Relaxed structures from a DFT study of interstitial Cl in GaP (F-43m)

They can include metastable forms and reference structures, such as a clean host or a free molecule. Learned potentials proposed many of the starting structures, and made any amorphous part.

A periodic cell (ClGa27P27, charge -1), relaxed in r2SCAN:
55
Lattice="-8.178 0 8.178 0 8.178 8.178 -8.178 8.178 0" pbc="T T T"
Ga -0.001 0.002 0.002
Ga -2.726 2.721 0.027
Ga -5.46 5.453 0.037
Ga -2.719 0.036 2.724
Ga -0.027 2.722 2.729
Ga -8.142 5.453 2.72
Ga -5.453 8.15 2.727
P -4.089 4.086 4.091
P -6.816 6.815 4.092
P -9.536 9.538 4.095
Ga -5.458 0.036 5.461
Ga -8.153 2.724 5.453
Ga -10.887 5.48 5.472
Ga -5.455 5.455 5.457
Ga -0.036 5.454 5.463
Ga -8.18 8.173 5.458
Ga -2.726 8.152 5.455
Ga -10.902 10.901 5.456
Ga -5.489 10.876 5.491
P -6.817 4.085 6.819
P -9.525 6.826 6.833
P -4.089 6.814 6.82
P -12.265 9.537 6.822
P -6.839 9.511 6.842
P -9.538 12.261 6.82
Ga -2.718 5.453 8.145
Ga -5.453 2.721 8.153
Ga -8.178 5.453 8.18
Ga -10.9 8.174 8.178
Ga -5.455 8.174 8.182
Ga -8.179 10.896 8.18
P -12.259 12.265 9.407
P -9.539 4.085 9.541
P -12.265 6.815 9.541
P -6.827 6.824 9.529
P -14.988 9.541 9.548
P -9.515 9.51 9.52
P -4.089 9.536 9.54
P -6.818 12.259 9.54
P -9.541 14.988 9.546
Ga -10.901 5.454 10.902
Ga -5.469 5.476 10.889
Ga -8.174 8.172 10.902
Ga -10.87 10.876 10.866
Ga -5.455 10.9 10.903
P -9.54 6.815 12.269
P -12.268 9.416 12.269
P -6.819 9.538 12.268
P -15.129 12.264 12.28
Cl -12.268 12.268 12.27
P -9.408 12.267 12.259
P -12.266 15.136 12.271
P -9.545 9.541 14.99
P -14.992 14.989 14.996
P -12.274 12.267 15.13

A periodic cell (ClGa27P27, charge +1), relaxed in r2SCAN:
55
Lattice="-8.178 0 8.178 0 8.178 8.178 -8.178 8.178 0" pbc="T T T"
Cl -7.824 9.38 2.348
Ga -2.709 0.025 2.704
Ga -2.717 5.415 2.75
Ga -8.134 5.48 2.681
Ga -0.422 3.143 3.149
P -6.767 6.871 4.02
P -4.113 4.08 4.109
P -9.745 9.573 4.293
Ga -8.154 2.745 5.409
Ga -5.451 5.518 5.405
Ga -8.156 8.205 5.432
Ga -8.203 13.588 5.442
Ga -2.906 2.744 5.631
P -6.836 4.172 6.754
P -9.52 6.819 6.774
P -4.071 6.834 6.799
P -6.802 9.546 6.802
P -9.564 12.257 6.842
P -12.385 9.446 6.932
Ga -5.411 2.995 8.134
Ga -8.167 5.502 8.17
Ga -2.682 5.517 8.181
Ga -10.855 8.135 8.182
Ga -5.43 8.195 8.159
Ga -8.17 10.901 8.173
P -14.438 9.231 8.989
P -9.561 4.123 9.502
P -12.156 6.673 9.488
P -6.806 6.842 9.524
P -9.53 9.533 9.529
P -4.072 9.549 9.529
P -6.794 12.255 9.521
P -9.472 15.049 9.495
P -12.211 12.349 9.563
Ga -13.395 8.066 10.831
Ga -5.455 5.502 10.886
Ga -8.174 8.18 10.898
Ga -10.865 10.924 10.878
Ga -5.447 10.9 10.896
P -12.221 9.542 12.217
P -9.5 12.296 12.225
P -12.233 14.992 12.242
P -9.526 6.795 12.255
P -6.803 9.532 12.255
P -14.951 12.294 12.288
Ga -5.459 8.132 13.579
Ga -10.881 8.177 13.609
Ga -13.61 10.863 13.602
Ga -10.877 13.621 13.599
P -12.214 12.215 14.944
P -14.939 14.847 14.882
P -9.486 9.542 14.95
Ga -8.1 8.062 16.121
Ga -10.871 10.865 16.338
Ga -13.586 13.552 16.314

A periodic cell (ClGa27P27, atomic moments summing to 0.5 μB), relaxed in r2SCAN:
55
Lattice="-8.178 0 8.178 0 8.178 8.178 -8.178 8.178 0" pbc="T T T"
Cl -7.904 9.509 2.442
Ga -5.43 2.727 2.708
Ga -8.136 5.479 2.682
Ga -0.665 3.34 3.394
P -6.775 6.866 4.029
P -4.093 4.087 4.091
P -9.779 9.471 4.316
Ga -8.141 2.738 5.41
Ga -5.438 5.506 5.396
Ga -8.173 8.175 5.449
Ga -2.879 2.736 5.603
P -6.806 4.15 6.752
P -9.518 6.796 6.797
P -4.054 6.838 6.779
P -6.798 9.543 6.782
P -9.544 12.264 6.816
P -12.356 9.468 6.901
Ga -5.407 2.916 8.133
Ga -5.419 8.195 8.143
Ga -10.857 2.705 8.156
Ga -8.153 5.472 8.159
Ga -2.67 5.506 8.162
Ga -10.863 8.141 8.176
Ga -8.162 10.905 8.154
P -14.57 9.261 9.123
P -9.519 4.105 9.465
P -12.158 6.69 9.497
P -6.779 6.826 9.506
P -9.517 9.534 9.515
P -4.057 9.542 9.523
P -12.202 12.329 9.531
P -6.791 12.259 9.516
P -9.478 15.045 9.499
Ga -13.43 8.069 10.833
Ga -10.846 5.401 10.896
Ga -5.429 5.472 10.877
Ga -8.148 8.18 10.874
Ga -2.726 8.169 10.893
Ga -10.864 10.915 10.866
P -9.502 6.813 12.23
P -12.222 9.535 12.211
P -6.788 9.534 12.243
P -14.914 12.284 12.238
P -9.499 12.285 12.225
P -12.246 14.972 12.24
Ga -5.45 8.138 13.585
Ga -10.858 8.183 13.585
Ga -13.609 10.884 13.582
Ga -16.348 13.574 13.568
Ga -10.88 13.617 13.604
P -9.481 9.536 14.949
P -14.947 14.867 14.882
P -12.224 12.218 14.951
Ga -8.1 8.07 16.153
Ga -13.586 13.575 16.312

A periodic cell (ClGa27P27, charge -1), relaxed in r2SCAN:
55
Lattice="-8.178 0 8.178 0 8.178 8.178 -8.178 8.178 0" pbc="T T T"
Ga -2.723 5.401 2.687
Ga -8.127 5.455 2.676
P -4.043 3.957 3.987
P -6.754 6.796 4.045
P -9.501 9.485 4.045
Ga -5.373 5.341 5.27
Ga -8.125 2.761 5.442
Ga -10.869 5.471 5.408
Ga -8.105 8.181 5.431
Ga -10.842 10.853 5.416
Ga -8.136 13.575 5.454
P -3.719 6.527 6.471
P -6.713 9.506 6.722
P -6.759 4.132 6.777
P -9.5 6.819 6.791
P -12.239 9.529 6.786
P -9.401 12.117 6.8
Cl -5.203 6.814 7.962
Ga -5.412 2.742 8.133
Ga -10.705 13.495 8.116
Ga -10.872 2.727 8.154
Ga -8.19 5.427 8.169
Ga -10.88 8.172 8.164
Ga -8.05 10.791 8.19
Ga -6.31 8.925 9.038
P -9.527 4.055 9.512
P -12.236 6.795 9.512
P -14.954 9.546 9.5
P -9.551 9.525 9.549
P -4.016 9.539 9.458
P -12.231 12.297 9.491
P -6.762 12.286 9.502
P -9.497 14.978 9.485
P -7.07 6.676 9.779
Ga -2.717 8.187 10.826
Ga -5.436 10.833 10.815
Ga -10.893 10.931 10.85
Ga -13.591 8.174 10.862
Ga -16.332 10.89 10.884
Ga -13.627 13.614 10.905
Ga -8.324 8.168 11.049
P -12.247 9.576 12.203
P -9.504 12.277 12.227
P -12.249 15.002 12.222
P -9.619 6.725 12.349
P -6.822 9.539 12.264
P -14.959 12.239 12.255
Ga -5.442 8.18 13.598
Ga -10.866 8.309 13.593
Ga -13.604 10.896 13.594
P -12.219 12.265 14.944
P -9.48 9.582 14.974
P -14.963 14.977 14.959
Ga -8.14 8.176 16.312
Ga -13.589 13.624 16.314

A periodic cell (ClGa64P64, charge -1), relaxed in r2SCAN:
129
Lattice="-10.904 0 10.904 0 10.904 10.904 -10.904 10.904 0" pbc="T T T"
Ga -5.446 5.446 0.044
Ga -8.19 8.189 0.053
Ga -8.179 5.451 2.728
P -4.082 4.084 4.082
P -6.815 6.817 4.092
P -9.546 9.547 4.084
P -12.267 12.269 4.088
Ga -5.441 0.055 5.443
Ga -8.179 2.731 5.45
Ga -5.447 5.449 5.446
Ga -0.046 5.445 5.446
Ga -13.577 8.188 5.44
Ga -8.182 8.185 5.448
Ga -8.186 13.586 5.444
Ga -10.902 5.451 5.451
Ga -10.906 10.908 5.456
Ga -13.628 13.629 5.457
P -6.815 4.095 6.815
P -9.538 6.816 6.815
P -4.093 6.817 6.814
P -6.815 9.541 6.815
P -12.252 9.555 6.818
P -14.979 12.283 6.82
P -9.553 12.254 6.816
P -12.281 14.981 6.818
Ga -8.187 0.057 8.187
Ga -5.451 2.731 8.179
Ga -13.584 5.446 8.183
Ga -8.184 5.449 8.184
Ga -2.729 5.452 8.178
Ga -16.328 8.213 8.206
Ga -10.903 8.181 8.18
Ga -5.448 8.185 8.182
Ga -0.054 8.189 8.19
Ga -13.623 10.91 8.18
Ga -8.18 10.905 8.18
Ga -10.91 13.624 8.178
Ga -5.445 13.588 8.184
Ga -8.216 16.326 8.215
P -9.547 4.084 9.547
P -6.815 6.816 9.538
P -9.543 9.543 9.543
P -4.084 9.548 9.547
P -12.267 12.267 9.54
P -14.99 14.991 9.543
P -12.254 6.818 9.553
P -14.961 9.574 9.573
P -17.714 12.284 9.555
P -6.816 12.254 9.553
P -9.578 14.958 9.578
P -12.284 17.716 9.555
Ga -10.906 5.459 10.906
Ga -5.451 5.451 10.901
Ga -13.625 8.18 10.909
Ga -8.18 8.181 10.903
Ga -16.354 10.911 10.911
Ga -10.907 10.907 10.907
Ga -5.456 10.908 10.906
Ga -19.077 13.629 10.906
Ga -13.628 13.626 10.907
Ga -8.178 13.624 10.91
Ga -10.912 16.356 10.912
Ga -13.627 19.08 10.906
P -12.267 4.091 12.267
P -14.982 6.818 12.279
P -9.553 6.818 12.254
P -12.266 9.538 12.267
P -17.716 9.555 12.282
P -6.818 9.555 12.253
P -20.446 12.269 12.267
P -14.994 12.266 12.269
P -9.539 12.267 12.266
P -4.088 12.269 12.267
P -17.716 14.98 12.253
P -12.267 14.993 12.267
P -6.817 14.982 12.281
P -14.978 17.716 12.25
P -9.555 17.717 12.284
P -12.267 20.45 12.267
Ga -10.899 2.734 13.635
Ga -8.184 5.445 13.583
Ga -13.629 5.459 13.628
Ga -16.354 8.18 13.631
Ga -10.909 8.18 13.625
Ga -5.44 8.188 13.577
Ga -19.078 10.907 13.628
Ga -13.627 10.906 13.627
Ga -8.18 10.911 13.623
Ga -16.356 13.624 13.624
Ga -10.907 13.626 13.627
Ga -5.458 13.629 13.628
Ga -13.623 16.355 13.623
Ga -10.907 19.08 13.627
Ga -13.636 21.805 13.636
P -17.715 17.722 14.845
P -12.28 6.817 14.981
P -14.991 9.543 14.991
P -9.57 9.572 14.963
P -17.718 12.254 14.98
P -12.268 12.266 14.995
P -6.819 12.282 14.98
P -20.44 14.999 14.997
P -14.956 14.957 14.957
P -9.543 14.992 14.99
P -12.251 17.716 14.978
P -14.998 20.442 14.998
Ga -8.205 8.211 16.329
Ga -16.32 16.326 16.317
Ga -13.631 8.18 16.353
Ga -16.354 10.905 16.354
Ga -10.91 10.91 16.354
Ga -13.624 13.623 16.356
P -12.282 9.555 17.716
P -14.981 12.254 17.718
P -9.555 12.284 17.714
P -17.72 14.854 17.718
P -12.253 14.98 17.717
P -20.593 17.721 17.724
Cl -17.72 17.725 17.719
P -14.847 17.723 17.714
P -17.718 20.6 17.72
Ga -13.628 10.908 19.078
Ga -10.906 13.629 19.077
P -12.268 12.27 20.446
P -14.997 14.999 20.439
P -20.44 20.442 20.439
P -17.724 17.723 20.592
Ga -10.898 10.901 21.801
Ga -13.636 13.638 21.803

A periodic cell (ClGa64P64, charge +1), relaxed in r2SCAN:
129
Lattice="-10.904 0 10.904 0 10.904 10.904 -10.904 10.904 0" pbc="T T T"
Cl -10.535 12.175 2.34
Ga -2.734 0.016 2.732
Ga -5.468 2.73 2.74
Ga -2.794 5.499 2.753
Ga -5.399 8.098 2.755
Ga -0.469 3.191 3.193
P -4.139 4.111 4.119
P -6.832 6.807 4.103
P -9.526 9.563 4.053
P -12.48 12.312 4.301
Ga -8.192 8.191 5.444
Ga -8.201 13.586 5.45
Ga -5.495 5.461 5.49
Ga -0.029 5.496 5.516
Ga -2.744 8.178 5.469
Ga -10.912 10.921 5.459
Ga -5.457 10.892 5.455
Ga -2.896 2.792 5.62
P -6.843 4.079 6.843
P -9.551 6.827 6.806
P -4.109 6.816 6.833
P -12.267 9.535 6.804
P -6.825 9.538 6.818
P -9.559 12.263 6.83
P -15.076 12.235 6.897
P -12.298 15.015 6.864
Ga -0.032 8.095 8.122
Ga -8.196 5.476 8.177
Ga -2.766 5.46 8.219
Ga -10.906 8.182 8.178
Ga -5.464 8.18 8.189
Ga -13.621 10.893 8.184
Ga -8.181 10.9 8.182
Ga -2.73 10.893 8.183
Ga -16.402 13.624 8.222
Ga -10.919 13.633 8.193
Ga -5.45 13.611 8.175
Ga -8.17 16.312 8.161
P -9.569 4.113 9.536
P -12.27 6.81 9.536
P -14.978 9.513 9.522
P -9.548 9.543 9.544
P -12.274 12.262 9.548
P -6.819 12.262 9.544
P -9.542 14.985 9.544
P -6.829 6.819 9.553
P -4.093 9.538 9.551
P -17.734 12.207 9.553
P -15.022 14.982 9.567
P -12.283 17.709 9.557
Ga -8.104 2.84 10.826
Ga -10.906 5.48 10.924
Ga -5.453 5.475 10.92
Ga -13.622 8.172 10.903
Ga -8.183 8.189 10.908
Ga -16.314 10.864 10.899
Ga -10.908 10.902 10.91
Ga -5.457 10.901 10.906
Ga -13.636 13.625 10.911
Ga -8.181 13.623 10.907
Ga -2.726 13.588 10.926
Ga -10.909 16.345 10.905
Ga -5.438 16.313 10.894
Ga -8.15 18.998 10.874
Ga -13.625 19.093 10.917
P -19.967 11.857 11.787
P -14.992 6.795 12.246
P -17.589 9.38 12.215
P -12.353 4.164 12.265
P -9.555 6.836 12.279
P -12.275 9.539 12.27
P -6.819 9.543 12.273
P -14.995 12.254 12.269
P -9.543 12.261 12.269
P -4.104 12.263 12.284
P -17.718 15.016 12.293
P -12.267 14.982 12.268
P -6.82 14.986 12.268
P -14.986 17.73 12.276
P -9.536 17.7 12.261
P -12.233 20.465 12.251
Ga -8.201 5.481 13.63
Ga -10.922 8.188 13.647
Ga -5.454 8.182 13.632
Ga -18.855 10.716 13.591
Ga -13.633 10.896 13.637
Ga -8.183 10.902 13.633
Ga -16.35 13.624 13.627
Ga -10.907 13.62 13.632
Ga -8.18 16.346 13.634
Ga -13.625 16.354 13.625
Ga -10.891 19.077 13.615
P -12.285 6.821 15.009
P -14.995 9.53 14.999
P -9.544 9.539 14.999
P -17.721 12.248 14.965
P -12.271 12.258 14.996
P -6.822 12.262 15
P -14.987 14.986 14.986
P -9.544 14.983 14.993
P -17.715 17.713 14.994
P -12.257 17.718 14.982
P -14.983 20.438 14.992
P -20.444 15.064 15.076
Ga -8.178 8.172 16.346
Ga -5.459 10.892 16.346
Ga -16.355 16.34 16.349
Ga -10.902 16.354 16.35
Ga -13.624 19.069 16.349
Ga -10.912 10.895 16.358
Ga -13.631 13.623 16.355
Ga -8.186 13.625 16.361
P -12.274 9.53 17.721
P -14.99 12.252 17.716
P -9.544 12.254 17.72
P -17.718 14.956 17.694
P -12.262 14.986 17.712
P -20.425 17.697 17.715
P -14.983 17.697 17.708
P -17.702 20.416 17.703
Ga -8.175 10.863 19.038
Ga -10.903 13.623 19.074
Ga -13.624 16.341 19.079
Ga -16.344 19.054 19.069
P -20.396 20.281 20.312
P -12.241 12.249 20.447
P -14.97 14.958 20.442
P -17.69 17.66 20.415
Ga -10.868 10.713 21.577

A periodic cell (ClGa64P64, atomic moments summing to 0.5 μB), relaxed in r2SCAN:
129
Lattice="-10.904 0 10.904 0 10.904 10.904 -10.904 10.904 0" pbc="T T T"
Ga -2.718 2.706 0.026
Cl -10.598 12.298 2.413
Ga -5.46 2.729 2.745
Ga -8.18 5.446 2.733
Ga -2.768 5.483 2.737
Ga -10.9 8.179 2.722
Ga -5.413 8.113 2.752
Ga -13.653 10.902 2.755
Ga -0.672 3.37 3.403
P -4.125 4.107 4.117
P -6.834 6.813 4.108
P -9.541 9.563 4.072
P -12.507 12.235 4.326
Ga -8.202 13.611 5.445
Ga -8.182 2.721 5.46
Ga -10.904 5.45 5.452
Ga -5.484 5.456 5.478
Ga -8.198 8.193 5.45
Ga -2.733 8.179 5.462
Ga -10.932 10.906 5.475
Ga -5.459 10.898 5.455
Ga -10.912 16.386 5.494
Ga -2.888 2.769 5.614
P -6.835 4.082 6.84
P -9.551 6.823 6.816
P -4.1 6.815 6.828
P -12.27 9.522 6.828
P -6.825 9.542 6.82
P -9.56 12.265 6.823
P -12.293 15.011 6.85
P -15.082 12.233 6.904
Ga -10.928 19.017 8.14
Ga -8.189 5.467 8.181
Ga -10.913 8.173 8.19
Ga -5.459 8.181 8.185
Ga -13.63 10.892 8.191
Ga -8.186 10.906 8.182
Ga -2.728 10.899 8.185
Ga -16.405 13.623 8.228
Ga -10.922 13.634 8.187
Ga -5.454 13.622 8.181
Ga -8.179 16.327 8.168
Ga -13.654 16.359 8.21
P -9.564 4.109 9.536
P -12.273 6.812 9.545
P -14.987 9.521 9.537
P -9.548 9.541 9.545
P -12.273 12.261 9.549
P -6.82 12.264 9.547
P -9.547 14.986 9.546
P -6.824 6.82 9.551
P -4.094 9.542 9.552
P -17.741 12.23 9.563
P -15.016 14.986 9.562
P -12.285 17.716 9.56
Ga -8.127 2.822 10.853
Ga -10.912 5.469 10.917
Ga -5.453 5.467 10.915
Ga -13.631 8.172 10.91
Ga -8.184 8.185 10.911
Ga -16.335 10.877 10.907
Ga -10.909 10.901 10.91
Ga -5.456 10.906 10.912
Ga -13.637 13.626 10.909
Ga -8.183 13.626 10.909
Ga -5.442 16.327 10.907
Ga -10.911 16.35 10.906
Ga -8.158 19.016 10.886
Ga -13.628 19.097 10.923
P -20.041 11.891 11.865
P -12.332 4.163 12.24
P -17.616 9.409 12.235
P -14.998 6.805 12.259
P -9.547 6.825 12.276
P -12.272 9.537 12.271
P -6.817 9.541 12.274
P -14.996 12.256 12.271
P -9.545 12.262 12.272
P -4.096 12.264 12.288
P -17.713 15.013 12.289
P -12.27 14.985 12.27
P -6.819 14.985 12.275
P -14.992 17.727 12.277
P -9.543 17.706 12.27
P -12.249 20.466 12.267
Ga -8.186 5.469 13.639
Ga -10.916 8.181 13.643
Ga -18.905 10.742 13.607
Ga -13.634 10.895 13.636
Ga -8.182 10.9 13.635
Ga -16.355 13.623 13.632
Ga -10.908 13.623 13.634
Ga -13.63 16.354 13.63
Ga -16.367 19.077 13.64
P -12.278 6.822 15.006
P -14.998 9.532 15
P -9.544 9.538 14.999
P -17.728 12.252 14.976
P -12.272 12.259 14.998
P -6.822 12.261 15
P -14.994 14.989 14.993
P -9.544 14.984 14.998
P -17.72 17.716 14.998
P -12.266 17.719 14.992
P -15.005 20.425 14.997
P -20.414 15.068 15.057
Ga -8.183 8.172 16.357
Ga -10.91 10.895 16.36
Ga -5.465 10.89 16.356
Ga -13.633 13.626 16.359
Ga -16.364 16.345 16.358
Ga -13.633 19.074 16.359
P -12.272 9.533 17.726
P -14.994 12.259 17.722
P -9.544 12.256 17.723
P -17.722 14.964 17.709
P -12.267 14.989 17.721
P -20.434 17.709 17.724
P -14.992 17.701 17.719
P -17.714 20.425 17.714
Ga -10.905 13.622 19.081
Ga -13.632 16.345 19.091
Ga -16.354 19.064 19.08
Ga -19.084 21.78 19.062
P -20.412 20.311 20.343
P -17.701 17.67 20.428
P -12.249 12.252 20.455
P -14.982 14.964 20.452
Ga -21.784 21.645 21.63

A periodic cell (ClGa27P27, charge +1), relaxed in r2SCAN:
55
Lattice="-8.178 0 8.178 0 8.178 8.178 -8.178 8.178 0" pbc="T T T"
Ga -2.732 2.741 0.015
Ga -2.773 0.181 2.876
P -4.136 4.142 4.071
P -6.813 6.823 4.075
P -9.49 9.629 4.155
Ga -2.869 2.727 5.402
Ga -5.479 0.015 5.479
Ga -8.174 2.727 5.453
Ga -10.905 5.477 5.461
Ga -5.486 5.472 5.479
Ga -8.165 8.166 5.451
Ga -2.687 8.171 5.486
P -9.158 11.83 6.341
P -6.838 4.104 6.824
P -9.533 6.829 6.817
P -4.147 6.878 6.831
P -6.712 9.474 6.766
P -12.285 9.552 6.836
Cl -9.439 13.405 7.669
Ga -8.046 10.73 8.146
Ga -8.194 0.027 8.181
Ga -5.473 2.756 8.165
Ga -8.178 5.475 8.19
Ga -10.906 8.176 8.173
Ga -5.46 8.218 8.212
Ga -3.158 5.904 8.655
P -9.533 4.097 9.539
P -12.277 6.812 9.528
P -14.975 9.537 9.527
P -9.531 9.537 9.514
P -6.868 12.284 9.501
P -6.808 6.832 9.554
P -4.116 9.599 9.575
P -12.28 12.247 9.591
P -9.582 15.219 9.752
Ga -8.152 2.741 10.865
Ga -10.906 5.461 10.885
Ga -5.413 5.498 10.904
Ga -13.616 8.184 10.899
Ga -8.185 8.185 10.91
Ga -10.841 10.912 10.918
Ga -5.513 10.954 10.893
Ga -8.22 13.656 10.916
P -12.202 9.509 12.248
P -14.839 12.213 12.152
P -9.537 6.789 12.266
P -6.821 9.548 12.265
P -9.537 12.284 12.295
P -12.268 15.043 12.305
Ga -7.981 5.428 13.379
Ga -13.54 10.882 13.609
P -9.541 9.562 15.007
P -12.251 12.273 14.991
P -15.016 14.971 14.972
Ga -13.636 13.629 16.334

A periodic cell (ClGa27P27, charge +1), relaxed in r2SCAN:
55
Lattice="-8.178 0 8.178 0 8.178 8.178 -8.178 8.178 0" pbc="T T T"
Ga -5.502 5.473 0.037
Ga -2.676 2.738 0.144
Ga -8.046 10.717 2.696
Ga -5.469 2.73 2.752
Ga -2.723 5.459 2.751
Ga -10.906 8.166 2.758
P -4.104 4.108 4.091
P -6.832 6.832 4.056
P -9.507 9.533 4.109
Ga -2.732 2.741 5.414
Ga -5.484 5.476 5.433
Ga -3.029 8.472 5.445
Ga -10.881 5.449 5.47
Ga -8.17 8.166 5.463
Ga -0.458 5.895 5.743
Ga -5.497 10.969 5.948
P -6.836 4.1 6.786
P -9.498 6.781 6.837
P -4.177 6.899 6.789
P -12.247 9.503 6.753
P -9.586 12.281 6.819
P -6.871 9.472 6.963
Ga -5.444 2.704 8.063
Ga -2.747 5.535 8.095
Ga -10.891 8.166 8.139
Ga -0.09 8.189 8.107
Ga -8.147 5.429 8.23
Ga -8.203 10.948 8.216
Ga -5.472 8.129 8.304
P -12.201 12.266 9.35
P -15.002 9.461 9.352
P -12.244 6.794 9.506
P -9.521 9.514 9.508
P -9.573 15.01 9.517
P -6.778 6.732 9.647
P -4.095 9.536 9.602
P -6.832 12.277 9.569
P -9.45 4.053 9.652
Ga -13.698 8.106 10.753
Ga -10.853 10.955 10.756
Ga -8.197 8.17 10.934
Ga -13.439 13.495 10.868
Ga -8.215 13.655 10.89
P -12.488 9.739 11.952
P -14.1 11.36 11.977
Cl -7.704 5.07 12.079
P -9.572 12.271 12.234
P -9.848 7.105 12.29
P -6.842 9.543 12.278
P -12.267 14.946 12.294
Ga -5.484 8.161 13.599
Ga -8.215 10.928 13.613
P -9.633 9.616 14.976
P -15.023 15.024 15.011
P -12.177 12.322 15.149

A periodic cell (ClGa27P27, atomic moments summing to 0.6 μB), relaxed in r2SCAN:
55
Lattice="-8.178 0 8.178 0 8.178 8.178 -8.178 8.178 0" pbc="T T T"
Ga -2.703 0.041 2.704
Ga -5.431 2.763 2.704
Ga -5.635 8.041 2.79
P -4.078 4.11 4.085
P -6.93 6.686 4.131
P -9.516 9.559 4.083
P -4.802 9.004 4.795
Ga -2.686 2.771 5.433
Ga -10.902 5.516 5.433
Ga -5.425 0.057 5.452
Ga -5.47 5.41 5.478
Ga -8.192 8.176 5.458
Ga -2.786 8.098 5.584
P -6.741 9.545 6.734
P -6.827 4.06 6.849
P -9.543 6.831 6.834
P -12.227 9.586 6.805
P -9.485 12.327 6.759
P -4.114 6.728 6.89
Ga -8.016 10.979 8.009
Ga -2.681 5.481 8.142
Ga -8.155 0.041 8.17
Ga -10.9 2.748 8.169
Ga -13.585 5.528 8.175
Ga -8.185 5.455 8.188
Ga -10.882 8.24 8.183
Ga -5.454 8.177 8.184
Ga -13.594 10.901 8.198
P -9.309 9.617 9.325
P -6.825 6.835 9.541
P -4.087 9.56 9.523
P -6.764 12.308 9.497
P -12.247 12.36 9.477
P -9.521 15.019 9.525
P -9.553 4.11 9.556
P -12.271 6.873 9.563
P -14.975 9.55 9.575
Ga -10.469 11.305 10.478
Ga -8.166 2.756 10.901
Ga -10.912 5.498 10.909
Ga -5.417 5.517 10.889
Ga -8.162 8.249 10.887
Ga -8.175 13.618 10.864
Cl -11.454 9.526 11.188
P -9.568 6.904 12.248
P -14.994 12.358 12.227
P -6.79 9.578 12.253
P -9.503 12.319 12.276
P -12.247 15.051 12.254
Ga -8.175 5.565 13.574
Ga -8.179 10.9 13.617
Ga -13.644 11.083 13.627
P -9.559 9.55 14.982
P -12.231 12.337 14.995
P -14.966 15.046 14.979

A periodic cell (ClGa27P27, charge +1), relaxed in HSE06:
55
Lattice="-8.178 0 8.178 0 8.178 8.178 -8.178 8.178 0" pbc="T T T"
Cl -7.816 9.38 2.343
Ga -2.711 0.027 2.702
Ga -5.439 2.731 2.723
Ga -2.718 5.415 2.744
Ga -8.133 5.48 2.679
Ga -0.419 3.139 3.144
P -6.775 6.879 4.012
P -4.109 4.091 4.121
P -9.736 9.564 4.287
Ga -5.461 5.527 5.406
Ga -8.153 8.204 5.437
Ga -5.439 10.858 5.435
Ga -8.199 13.588 5.443
Ga -2.901 2.737 5.625
P -6.842 4.166 6.75
P -9.52 6.815 6.773
P -4.064 6.831 6.793
P -6.808 9.544 6.813
P -9.574 12.265 6.836
P -12.387 9.458 6.933
Ga -5.417 2.984 8.139
Ga -5.41 13.548 8.139
Ga -8.161 5.504 8.174
Ga -2.679 5.525 8.188
Ga -10.853 8.146 8.173
Ga -5.427 8.187 8.152
Ga -8.176 10.908 8.166
Ga -2.707 10.86 8.169
P -14.451 9.211 9.001
P -9.562 4.123 9.495
P -12.151 6.679 9.475
P -6.801 6.849 9.528
P -9.525 9.536 9.525
P -4.087 9.543 9.533
P -6.796 12.25 9.522
P -9.465 15.059 9.502
P -12.206 12.344 9.566
Ga -13.388 8.058 10.837
Ga -5.451 5.501 10.886
Ga -8.177 8.18 10.9
Ga -10.861 10.915 10.883
P -12.228 9.546 12.224
P -6.797 9.534 12.247
P -9.497 12.295 12.222
P -12.228 14.993 12.241
P -9.529 6.793 12.256
P -14.946 12.294 12.289
Ga -5.451 8.142 13.577
Ga -10.878 8.182 13.608
Ga -8.158 10.914 13.583
Ga -10.877 13.617 13.598
P -12.217 12.216 14.945
P -14.927 14.851 14.877
P -9.495 9.548 14.957
Ga -8.108 8.056 16.111

A periodic cell (ClGa27P27, charge -1), relaxed in HSE06:
55
Lattice="-8.178 0 8.178 0 8.178 8.178 -8.178 8.178 0" pbc="T T T"
Ga -2.728 2.724 0.027
Ga -5.455 5.451 0.035
Ga -8.178 8.177 0.002
Ga -2.722 0.035 2.725
Ga -0.026 2.723 2.732
Ga -8.144 5.45 2.725
Ga -5.451 8.152 2.73
P -4.089 4.089 4.091
P -6.815 6.815 4.092
P -9.54 9.54 4.093
Ga -5.455 0.035 5.459
Ga -8.155 2.724 5.45
Ga -0.035 5.449 5.458
Ga -10.885 5.486 5.475
Ga -5.455 5.454 5.457
Ga -8.182 8.171 5.454
Ga -2.727 8.154 5.451
Ga -10.902 10.904 5.456
Ga -5.491 10.874 5.492
P -6.815 4.083 6.816
P -9.518 6.828 6.838
P -4.087 6.816 6.817
P -12.264 9.54 6.819
P -6.842 9.502 6.846
P -9.538 12.262 6.823
Ga -2.723 5.451 8.147
Ga -5.451 2.723 8.153
Ga -8.177 5.446 8.181
Ga -10.904 8.171 8.175
Ga -5.452 8.169 8.186
Ga -8.177 10.895 8.18
P -12.261 12.264 9.421
P -9.54 4.084 9.544
P -12.267 6.816 9.543
P -6.834 6.826 9.527
P -14.988 9.543 9.549
P -9.513 9.503 9.516
P -4.09 9.54 9.542
P -6.818 12.262 9.539
P -9.543 14.986 9.547
Ga -10.902 5.454 10.902
Ga -5.469 5.482 10.887
Ga -8.174 8.171 10.907
Ga -10.868 10.874 10.865
Ga -5.454 10.903 10.903
P -9.54 6.814 12.27
P -12.268 9.431 12.268
P -6.815 9.54 12.268
P -15.113 12.266 12.276
Cl -12.268 12.27 12.269
P -9.423 12.268 12.263
P -12.266 15.127 12.271
P -9.546 9.543 14.99
P -14.989 14.985 14.992
P -12.273 12.267 15.115
